Relaxed structures: IrNiGe2Si2

In IrNiGe2Si2, every Ni atom was replaced by Co, Pd or Pt. Each began in the structure of IrNiGe2Si2, and the atoms and the lattice relaxed within its symmetry.

IrNiGe2Si2 (R-3m), relaxed in PBEsol (GPAW):
{"group": "R-3m", "cell": {"a": 4.006, "c": 19.714}, "sites": [["Ge", "6c", 0, 0, 0.3802], ["Ir", "3a", 0, 0, 0], ["Ni", "3b", 0, 0, 0.5], ["Si", "6c", 0, 0, 0.1287]]}

IrCoGe2Si2 (R-3m), relaxed in r2SCAN (VASP):
{"group": "R-3m", "cell": {"a": 3.902, "c": 20.267}, "sites": [["Co", "3b", 0, 0, 0.5], ["Ge", "6c", 0, 0, 0.3864], ["Ir", "3a", 0, 0, 0], ["Si", "6c", 0, 0, 0.1302]]}

IrPdGe2Si2 (R-3m), relaxed in PBEsol (GPAW):
{"group": "R-3m", "cell": {"a": 4.123, "c": 20.149}, "sites": [["Ge", "6c", 0, 0, 0.3748], ["Ir", "3a", 0, 0, 0], ["Pd", "3b", 0, 0, 0.5], ["Si", "6c", 0, 0, 0.1241]]}

IrPtGe2Si2 (R-3m), relaxed in PBEsol (GPAW):
{"group": "R-3m", "cell": {"a": 4.11, "c": 20.359}, "sites": [["Ge", "6c", 0, 0, 0.3749], ["Ir", "3a", 0, 0, 0], ["Pt", "3b", 0, 0, 0.5], ["Si", "6c", 0, 0, 0.1232]]}

IrPtGe2Si2 (R-3m), held on the lattice of IrNiGe2Si2, relaxed in r2SCAN (VASP):
{"group": "R-3m", "cell": {"a": 4.001, "c": 19.776}, "sites": [["Ge", "6c", 0, 0, 0.3752], ["Ir", "3a", 0, 0, 0], ["Pt", "3b", 0, 0, 0.5], ["Si", "6c", 0, 0, 0.1237]]}

IrPtGe2Si2 (R-3m), held on the lattice of IrNiGe2Si2, relaxed in PBEsol (GPAW):
{"group": "R-3m", "cell": {"a": 4.006, "c": 19.713}, "sites": [["Ge", "6c", 0, 0, 0.3748], ["Ir", "3a", 0, 0, 0], ["Pt", "3b", 0, 0, 0.5], ["Si", "6c", 0, 0, 0.1238]]}
